LaY3Te4O4 (C2)

This crystal was derived from LaSO (Cmce) by replacing S by Te, then replacing 75% of the La by Y in an ordered pattern.

How was it computed?
The geometry is from r2SCAN (VASP, 520 eV cutoff) under symmetry constraints. Values from PBEsol (VASP) and the machine-learned potential SevenNet-0 follow a separate relaxation.

Computing times, on virtual CPUs of a shared AMD EPYC server
Method | k-points | One run
r2SCAN (VASP) | 5×5×5 | 4.6 min on 8 CPUs
PBEsol (VASP) | 5×5×5 | 2.7 min on 4 CPUs
r2SCAN+rVV10 (VASP) | 5×5×5 | 8.1 min on 2 CPUs
SCAN+rVV10 (VASP) | 5×5×5 | 10 min on 2 CPUs
SevenNet-0 | n/a | under 1 s on 1 CPU
One run is the wall time to compute the 12-atom cell from scratch, at fixed geometry with those k-points, plus any analysis of its bands, orbitals and charges, which differs between methods.

The density of states is a broadened average over interpolated bands, and can be 20% or more from the value at the Fermi level itself. The k-mesh alone can make changes of about 3% in the density of states, so its trend here is hardly resolved.

What does the calculation predict?
Property | r2SCAN | PBEsol | SevenNet-0
Formation energy (eV/atom) | −2.528 | −2.357 | −2.397
Volume per atom (Å³) | 21.54 | 20.86 | 21.89
Density of states within 0.4 eV of E_F (states/eV per atom) | 0.18 | 0.22 | n/a

It has no band gap in r2SCAN, and the states at the Fermi level are mainly Te p.

What is known of its stability?
At 0 K, SevenNet-0 finds a vibration that is very soft or unstable. Its r2SCAN energy of mixing from LaTeO and YTeO in the Cmce structure is +6 meV/atom.

Where are the atoms?
The crystal is monoclinic (C2). Its primitive cell in POSCAR format:
LaY3Te4O4
1.0
-7.4338 0.0733 -0.0104
-4.9103 -5.5817 0.0104
0.0085 -0.019 6.1771
O Te Y La
4 4 3 1
Direct
0.4835 0.0222 0.2548
0.0222 0.4835 0.7452
0.9966 0.5081 0.2572
0.5081 0.9966 0.7428
0.6607 0.3346 0.6541
0.3346 0.6607 0.3459
0.1489 0.8419 0.8348
0.8419 0.1489 0.1652
0.3215 0.3215 0
0.1854 0.1854 0.5
0.8204 0.8204 0.5
0.6762 0.6762 0